Relaxed structures: Nb3Ti5Si8

One point defect at a time was put into Nb3Ti5Si8: Ti vacancy (site 3 of 3); Nb vacancy (next to 2 Nb, 8 Si and 2 Ti). The perfect cell has 32 atoms. Its lattice was held, and the atoms relaxed.

Nb3Ti5Si8 (Cmmm), relaxed in r2SCAN (VASP):
{"group": "Cmmm", "cell": {"a": 8.935, "b": 15.073, "c": 3.566}, "sites": [["Nb", "2a", 0, 0, 0], ["Nb", "4h", 0.2462, 0.5, 0.5], ["Si", "4j", 0, 0.1268, 0.5], ["Si", "4j", 0, 0.373, 0.5], ["Si", "8p", 0.2445, 0.3722, 0], ["Ti", "2b", 0, 0.5, 0], ["Ti", "4f", 0.25, 0.25, 0.5], ["Ti", "4i", 0, 0.2483, 0]]}

Nb3Ti5Si8 (Cmmm), relaxed in PBE (VASP):
{"group": "Cmmm", "cell": {"a": 8.97, "b": 15.129, "c": 3.574}, "sites": [["Nb", "2a", 0, 0, 0], ["Nb", "4h", 0.246, 0.5, 0.5], ["Si", "4j", 0, 0.1271, 0.5], ["Si", "4j", 0, 0.3732, 0.5], ["Si", "8p", 0.246, 0.3722, 0], ["Ti", "2b", 0, 0.5, 0], ["Ti", "4f", 0.25, 0.25, 0.5], ["Ti", "4i", 0, 0.2486, 0]]}

A neutral Ti vacancy (site 3 of 3) in Nb3Ti5Si8 (Cmmm), 32-atom cell, relaxed in r2SCAN (VASP):
{"group": "Immm", "cell": {"a": 7.132, "b": 8.935, "c": 15.073}, "sites": [["Nb", "2a", 0, 0, 0], ["Nb", "2b", 0, 0.5, 0.5], ["Nb", "8n", 0.2461, 0.2699, 0], ["Si", "8l", 0, 0.2499, 0.3743], ["Si", "8l", 0, 0.2766, 0.1278], ["Si", "8m", 0.247, 0.5, 0.1296], ["Si", "8m", 0.2493, 0.5, 0.3771], ["Ti", "2c", 0, 0, 0.5], ["Ti", "4i", 0, 0, 0.2417], ["Ti", "4j", 0, 0.5, 0.2583], ["Ti", "8k", 0.25, 0.25, 0.25]]}

A neutral Ti vacancy (site 3 of 3) in Nb3Ti5Si8 (Cmmm), 32-atom cell, relaxed in PBE (VASP):
{"group": "Immm", "cell": {"a": 7.148, "b": 8.97, "c": 15.129}, "sites": [["Nb", "2a", 0, 0, 0], ["Nb", "2b", 0, 0.5, 0.5], ["Nb", "8n", 0.2456, 0.2704, 0], ["Si", "8l", 0, 0.2517, 0.3746], ["Si", "8l", 0, 0.2703, 0.1279], ["Si", "8m", 0.2462, 0.5, 0.129], ["Si", "8m", 0.2499, 0.5, 0.3768], ["Ti", "2c", 0, 0, 0.5], ["Ti", "4i", 0, 0, 0.2425], ["Ti", "4j", 0, 0.5, 0.2579], ["Ti", "8k", 0.25, 0.25, 0.25]]}

A neutral Nb vacancy (next to 2 Nb, 8 Si and 2 Ti) in Nb3Ti5Si8 (Cmmm), 32-atom cell, relaxed in r2SCAN (VASP):
{"group": "Imm2", "cell": {"a": 7.132, "b": 15.073, "c": 8.935}, "sites": [["Nb", "2a", 0, 0, 0.2643], ["Nb", "2a", 0, 0, 0.7576], ["Nb", "2b", 0, 0.5, 0.2401], ["Nb", "4c", 0.2347, 0.5, 0.5361], ["Si", "4d", 0, 0.1229, 0.0193], ["Si", "4d", 0, 0.1256, 0.5166], ["Si", "4d", 0, 0.3706, 0.5509], ["Si", "4d", 0, 0.3732, 0.9977], ["Si", "8e", 0.2451, 0.3699, 0.7789], ["Si", "8e", 0.2472, 0.3792, 0.3032], ["Ti", "4c", 0.248, 0, 0.4919], ["Ti", "4d", 0, 0.2399, 0.7763], ["Ti", "4d", 0, 0.2571, 0.2772], ["Ti", "8e", 0.25, 0.2506, 0.5276]]}

A neutral Nb vacancy (next to 2 Nb, 8 Si and 2 Ti) in Nb3Ti5Si8 (Cmmm), 32-atom cell, relaxed in PBE (VASP):
{"group": "Imm2", "cell": {"a": 7.148, "b": 15.129, "c": 8.97}, "sites": [["Nb", "2a", 0, 0, 0.2654], ["Nb", "2a", 0, 0, 0.7606], ["Nb", "2b", 0, 0.5, 0.2427], ["Nb", "4c", 0.2348, 0.5, 0.5341], ["Si", "4d", 0, 0.1234, 0.0225], ["Si", "4d", 0, 0.125, 0.5254], ["Si", "4d", 0, 0.371, 0.5536], ["Si", "4d", 0, 0.3725, 0.0114], ["Si", "8e", 0.2436, 0.3713, 0.7784], ["Si", "8e", 0.2472, 0.378, 0.2964], ["Ti", "4c", 0.2482, 0, 0.495], ["Ti", "4d", 0, 0.2414, 0.7743], ["Ti", "4d", 0, 0.2555, 0.2707], ["Ti", "8e", 0.2482, 0.251, 0.5226]]}
